Crystal record: Cs2RbGaF6 (C2/m)

Cs2RbGaF6 was built from Rb3GaF6 (P-1) by replacing 66.7% of the Rb by Cs in an ordered pattern.

How was it computed?
We optimised the atoms and lattice with plane-wave PBEsol in our DFT code, keeping the symmetry. We then ran the hybrid HSE06 (our DFT code) on the result. For comparison we relaxed it with the machine-learned potential PET-MAD-S 1.6+D3(BJ).

Computing times, on virtual CPUs of a shared Intel Xeon server
Method | k-points | One run
PBEsol (our DFT code) | 5×6×5 | 1.9 min on 1 CPU
r2SCAN (our DFT code) | 5×6×5 | 2 min on 1 CPU
DD-r2SCANH (VASP) | 3×3×3 | not given
HSE06 (our DFT code) | 3×3×3 | 72 s on 1 CPU
HSE06+BSE (VASP) | 4×4×4 | not given
PET-MAD-S 1.6+D3(BJ) | n/a | 1.4 s on 1 CPU
One run is the wall time to compute the 10-atom cell from scratch, at fixed geometry with those k-points, plus any analysis of its bands, orbitals and charges, which differs between methods. One run of DD-r2SCANH (VASP) leaves out the run for its permittivity. The time of a method with +BSE in its name includes its semilocal bands and screening, but not the run whose gap it borrows.

Where are the atoms?
The crystal is monoclinic (C2/m). Its primitive cell in POSCAR format:
Cs2RbGaF6
1.0
6.4528 0.002 -0.0177
3.2264 5.5883 0.026
0.0126 3.6909 5.2936
F Ga Rb Cs
6 1 1 2
Direct
0.2866 0.0002 0.7053
0.7134 0.9998 0.2947
0.2945 0.4187 0.2947
0.7055 0.5813 0.7053
0.2907 0.0078 0.2829
0.7093 0.9922 0.7171
0.5 0 0.5
0 0 0
0.2499 0.5 0.7499
0.7501 0.5 0.2501

What does the calculation predict?
Property | Method and value
Band gap (eV) | PBEsol gives 6.21, HSE06 gives 8.55
Formation energy (eV/atom) | PBEsol gives −2.829, PET-MAD-S 1.6+D3(BJ) gives −3.126
Volume per atom (Å³) | PBEsol gives 19.00, PET-MAD-S 1.6+D3(BJ) gives 18.88
Mean static permittivity | PBEsol gives 9.7

In PBEsol the gap is direct; the valence edge is mainly F p. The hybrid DD-r2SCANH in the program VASP disagrees on the band gap, giving 11.88 eV. Excitons were added by the Bethe-Salpeter equation (HSE06+BSE, in VASP), on PBEsol bands moved rigidly to the gap of HSE06. In tests, such excitons' binding energies lay up to 35% above those of published calculations. The ions are held still. In a polar crystal their screening weakens the real binding, at times severalfold if it is well under 1 eV. The equation's k-mesh and limited bands can put its refractive index 5% off, or 10% near the absorption edge. HSE06's gap is often 1 to 3 eV too narrow in a wide-gap crystal, and about 1 eV in a thin film, which puts the excitons too low by as much, and an index up to 15% too high. In HSE06+BSE, the lowest direct exciton's binding energy is 1.72 eV, the lowest bright exciton's energy is 7.33 eV and the mean refractive index at 589 nm is 1.56. The binding energy counts from the smallest direct gap, and that exciton is dark or weak.

What is known of its stability?
At 0 K, PBEsol finds no imaginary vibration at the zone centre. Its PBEsol energy of mixing from Rb3GaF6 and Cs3GaF6 in the P-1 structure is −21 meV/atom.